Relaxed structures: Ta3NbO10

In Ta3NbO10, every Nb atom was replaced by V or Sb. Each began in the structure of Ta3NbO10, and the atoms and the lattice relaxed within its symmetry.

Ta3VO10 (Pm), unstable to distortion according to a learned potential, relaxed in PBE (VASP):
{"group": "Pm", "cell": {"a": 6.752, "b": 3.8, "c": 7.689, "beta": 104.39}, "sites": [["O", "1a", 0.1171, 0, 0.6388], ["O", "1a", 0.1467, 0, 0.1644], ["O", "1a", 0.4772, 0, 0.5011], ["O", "1a", 0.5066, 0, 0.0035], ["O", "1a", 0.8431, 0, 0.3413], ["O", "1a", 0.8869, 0, 0.8495], ["O", "1b", 0.1956, 0.5, 0.4179], ["O", "1b", 0.216, 0.5, 0.8964], ["O", "1b", 0.7552, 0.5, 0.5873], ["O", "1b", 0.8225, 0.5, 0.0768], ["Ta", "1a", 0.2117, 0, 0.9322], ["Ta", "1a", 0.795, 0, 0.0816], ["Ta", "1a", 0.8039, 0, 0.5798], ["V", "1a", 0.2226, 0, 0.4294]]}

Ta3VO10 (Pm), held on the lattice of Ta3NbO10, relaxed in PBE (VASP):
{"group": "Pm", "cell": {"a": 6.861, "b": 3.886, "c": 7.736, "beta": 106.52}, "sites": [["O", "1a", 0.1208, 0, 0.6509], ["O", "1a", 0.1426, 0, 0.1715], ["O", "1a", 0.4813, 0, 0.492], ["O", "1a", 0.5033, 0, 0.9867], ["O", "1a", 0.846, 0, 0.3382], ["O", "1a", 0.8831, 0, 0.8477], ["O", "1b", 0.2012, 0.5, 0.4289], ["O", "1b", 0.2082, 0.5, 0.9338], ["O", "1b", 0.7694, 0.5, 0.5778], ["O", "1b", 0.8072, 0.5, 0.0745], ["Ta", "1a", 0.2113, 0, 0.9261], ["Ta", "1a", 0.7944, 0, 0.0752], ["Ta", "1a", 0.8055, 0, 0.5737], ["V", "1a", 0.2255, 0, 0.423]]}
